Relaxed structures: K3CaHP2O8

One point defect at a time was put into K3CaHP2O8: O vacancy (3-fold site); He interstitial. The perfect cell has 30 atoms. Its lattice was held, and the atoms relaxed.

K3CaHP2O8 (C2/m), relaxed in HSE06 (our DFT code):
{"group": "C2/m", "cell": {"a": 9.919, "b": 5.754, "c": 7.449, "beta": 94.69}, "sites": [["Ca", "2c", 0, 0, 0.5], ["H", "2b", 0, 0.5, 0], ["K", "2a", 0, 0, 0], ["K", "4i", 0.1698, 0.5, 0.691], ["O", "4i", 0.1195, 0.5, 0.0413], ["O", "4i", 0.1862, 0, 0.7197], ["O", "8j", 0.099, 0.2813, 0.3295], ["P", "4i", 0.1595, 0.5, 0.249]]}

K3CaHP2O8 (C2/m), relaxed in r2SCAN+D4 (our DFT code):
{"group": "C2/m", "cell": {"a": 9.846, "b": 5.705, "c": 7.367, "beta": 94.46}, "sites": [["Ca", "2c", 0, 0, 0.5], ["H", "2b", 0, 0.5, 0], ["K", "2a", 0, 0, 0], ["K", "4i", 0.1686, 0.5, 0.6867], ["O", "4i", 0.1216, 0.5, 0.0359], ["O", "4i", 0.1835, 0, 0.7217], ["O", "8j", 0.0996, 0.2795, 0.3279], ["P", "4i", 0.1611, 0.5, 0.2462]]}

K3CaHP2O8 (C2/m), relaxed in WC (SIESTA):
{"group": "C2/m", "cell": {"a": 9.824, "b": 5.665, "c": 7.374, "beta": 94.57}, "sites": [["Ca", "2c", 0, 0, 0.5], ["H", "2b", 0, 0.5, 0], ["K", "2a", 0, 0, 0], ["K", "4i", 0.1682, 0.5, 0.6844], ["O", "4i", 0.1228, 0.5, 0.0326], ["O", "4i", 0.1801, 0, 0.7226], ["O", "8j", 0.0995, 0.2752, 0.3275], ["P", "4i", 0.1621, 0.5, 0.2451]]}

A neutral O vacancy (3-fold site) in K3CaHP2O8 (C2/m), 30-atom cell, relaxed in HSE06 (our DFT code):
29
Lattice="0 -5.754 0 -4.3531 2.877 -7.4219 5.566 2.877 -7.4261" pbc="T T T"
O 1.941 1.618 -12.472
O 1.941 4.136 -12.472
Ca 0.936 0 -11.102
O -0.162 -1.62 -9.845
K -2.499 0 -9.819
O -0.162 1.62 -9.845
K 2.528 2.877 -9.652
O 2.658 0 -9.513
O -2.332 2.877 -9.517
P -0.831 2.877 -9.289
P 4.187 0 -9.116
O -0.619 2.877 -7.712
H -4.162 0 -7.463
H 0.397 2.877 -7.463
K 0.701 0 -7.427
O -3.198 0 -7.182
O 1.796 -2.877 -7.116
P 2.043 -2.877 -5.592
P -2.957 0 -5.583
O -1.453 0 -5.394
O 3.555 -2.877 -5.302
K 3.667 0 -5.163
K -1.254 -2.877 -4.995
O 1.393 -1.616 -4.982
O 1.393 1.616 -4.982
Ca 0.279 0 -3.692
O -0.753 -4.139 -2.419
O -0.753 -1.615 -2.419
K -0.033 0 -0.068

A neutral O vacancy (3-fold site) in K3CaHP2O8 (C2/m), 30-atom cell, relaxed in PBEsol (our DFT code):
29
Lattice="0 -5.7173 0 -4.3475 2.8586 -7.3785 5.5174 2.8586 -7.3583" pbc="T T T"
O 1.901 1.59 -12.359
O 1.901 4.127 -12.359
Ca 0.906 0 -11.004
O -0.193 -1.594 -9.789
O -0.193 1.594 -9.789
K -2.508 0 -9.743
K 2.481 2.859 -9.621
O 2.595 0 -9.377
O -2.371 2.859 -9.438
P -0.854 2.859 -9.195
P 4.143 0 -9.015
O -0.606 2.859 -7.633
H -4.249 0 -7.461
K 0.607 0 -7.381
H 0.544 2.859 -7.368
O -3.242 0 -7.162
O 1.761 -2.859 -7.093
P -2.958 0 -5.565
P 2.027 -2.859 -5.544
O -1.439 0 -5.393
O 3.55 -2.859 -5.298
K 3.646 0 -5.085
K -1.262 -2.859 -4.979
O 1.372 -1.59 -4.941
O 1.372 1.59 -4.941
Ca 0.267 0 -3.658
O -0.761 -4.128 -2.404
O -0.761 -1.589 -2.404
K 0.019 0 -0.062

A neutral O vacancy (3-fold site) in K3CaHP2O8 (C2/m), 30-atom cell, relaxed in r2SCAN (our DFT code):
29
Lattice="0 -5.7253 0 -4.3438 2.8626 -7.3748 5.5337 2.8626 -7.3669" pbc="T T T"
O 1.923 1.602 -12.38
O 1.923 4.123 -12.38
Ca 0.92 0 -11.019
O -0.173 -1.605 -9.768
K -2.5 0 -9.763
O -0.173 1.605 -9.768
K 2.498 2.863 -9.615
O 2.625 0 -9.428
O -2.348 2.863 -9.445
P -0.846 2.863 -9.21
P 4.156 0 -9.027
O -0.636 2.863 -7.63
H -4.181 0 -7.439
K 0.682 0 -7.369
H 0.394 2.863 -7.395
O -3.198 0 -7.158
O 1.796 -2.863 -7.092
P 2.035 -2.863 -5.563
P -2.945 0 -5.561
O -1.438 0 -5.374
O 3.547 -2.863 -5.264
K 3.654 0 -5.107
O 1.378 -1.601 -4.955
O 1.378 1.601 -4.955
K -1.255 -2.863 -4.948
Ca 0.273 0 -3.67
O -0.75 -4.125 -2.391
O -0.75 -1.6 -2.391
K -0.029 0 -0.057

A neutral O vacancy (3-fold site) in K3CaHP2O8 (C2/m), 30-atom cell, relaxed in r2SCAN+D4 (our DFT code):
29
Lattice="0 -5.7052 0 -4.3374 2.8526 -7.3522 5.5089 2.8526 -7.3345" pbc="T T T"
O 1.911 1.593 -12.332
O 1.911 4.112 -12.332
Ca 0.907 0 -10.976
O -0.188 -1.596 -9.73
K -2.503 0 -9.731
O -0.188 1.596 -9.73
K 2.476 2.853 -9.584
O 2.598 0 -9.378
O -2.362 2.853 -9.402
P -0.859 2.853 -9.17
P 4.129 0 -8.982
O -0.645 2.853 -7.592
H -4.183 0 -7.421
H 0.388 2.853 -7.364
K 0.675 0 -7.337
O 1.787 -2.853 -7.074
O -3.197 0 -7.144
P 2.03 -2.853 -5.546
P -2.935 0 -5.55
O -1.428 0 -5.369
O 3.542 -2.853 -5.252
K 3.641 0 -5.087
K -1.254 -2.853 -4.93
O 1.375 -1.592 -4.936
O 1.375 1.592 -4.936
Ca 0.268 0 -3.656
O -0.755 -4.114 -2.381
O -0.755 -1.591 -2.381
K -0.029 0 -0.054

A neutral He interstitial in K3CaHP2O8 (C2/m), 30-atom cell, relaxed in HSE06 (our DFT code):
31
Lattice="0 -5.754 0 -4.3531 2.877 -7.4219 5.566 2.877 -7.4261" pbc="T T T"
O 2.006 1.598 -12.394
O 2.005 4.098 -12.392
Ca 0.954 -0.027 -11.135
O -0.107 -1.647 -9.869
O -0.106 1.588 -9.855
K 2.462 2.85 -9.761
K -2.453 -0.026 -9.736
O 2.633 -0.026 -9.538
O -2.269 2.849 -9.541
P -0.77 2.851 -9.311
P 4.139 -0.025 -9.242
O 4.373 -0.024 -7.716
O -0.508 2.86 -7.738
H 0.496 2.856 -7.512
K 4.889 2.856 -7.48
H -4.096 -0.027 -7.351
K 0.736 -0.024 -7.392
O 1.923 -2.904 -7.106
O -3.097 -0.029 -7.106
He -2.73 -2.954 -7.008
P 2.045 -2.901 -5.565
P -2.889 -0.028 -5.53
O -1.386 -0.027 -5.305
O 3.533 -2.9 -5.182
K -1.222 -2.902 -5.052
K 3.698 -0.023 -5.129
O 1.361 -1.641 -4.997
O 1.363 1.595 -4.992
Ca 0.324 -0.025 -3.685
O -0.774 -4.163 -2.424
O -0.775 -1.643 -2.427
